Zr3Ti4As4 (Immm)

The starting structure is a calculated one from the Alexandria database (agm003377197).

r2SCAN: meta-GGA DFT (our DFT code), gave the structure
PBEsol: plane-wave DFT (our DFT code), relaxed for itself
MACE-MPA-0: machine-learned potential, relaxed for itself
HSE06: hybrid DFT (our DFT code), relaxed for itself

Computing times, on virtual CPUs of a shared AMD EPYC server
Method | k-points | One run
r2SCAN (our DFT code) | 9×9×9 | 98 s on 2 CPUs
r2SCAN (VASP) | 9×9×9 | not given
PBEsol (our DFT code) | 9×9×9 | 90 s on 2 CPUs
r2SCAN+D3(BJ)-ATM+SOC (our DFT code) | 9×9×9 | 81 s on 6 CPUs
HSE06 (our DFT code) | 9×9×9 | 62 s on 16 CPUs
MACE-MPA-0 | n/a | under 1 s on 1 CPU
One run is the wall time to compute the 11-atom cell from scratch, at fixed geometry with those k-points, plus any analysis of its bands, orbitals and charges, which differs between methods.

HSE06 tends to make a metal's bands too wide and its moments too large, so a GGA is often nearer to measurement. The density of states is a broadened average over interpolated bands, and can be 20% or more from the value at the Fermi level itself.

The crystal is orthorhombic (Immm). Its primitive cell in POSCAR format:
Zr3Ti4As4
1.0
-3.6012 0 0
0 7.7038 0
1.8006 -3.8519 -7.0605
Ti As Zr
4 4 3
Direct
0.6726 0.9809 0.3453
0.3274 0.0191 0.6547
0.6726 0.3643 0.3453
0.3274 0.6357 0.6547
0.5 0.7067 0
0.5 0.2933 0
0.758 0.758 0.5159
0.242 0.242 0.4841
0 0 0
0.1098 0.6098 0.2197
0.8902 0.3902 0.7803

At 0 K, PBEsol finds no imaginary vibration at the zone centre.

Method | Formation energy (eV/atom) | Bulk modulus (GPa) | Density of states within 0.4 eV of E_F (states/eV per atom) | Shear modulus (GPa)
r2SCAN | −1.023 | n/a | 0.61 | n/a
PBEsol | −0.980 | 144 | 0.66 | 77
MACE-MPA-0 | −0.897 | 169 | n/a | 67
HSE06 | −1.052 | n/a | 0.43 | n/a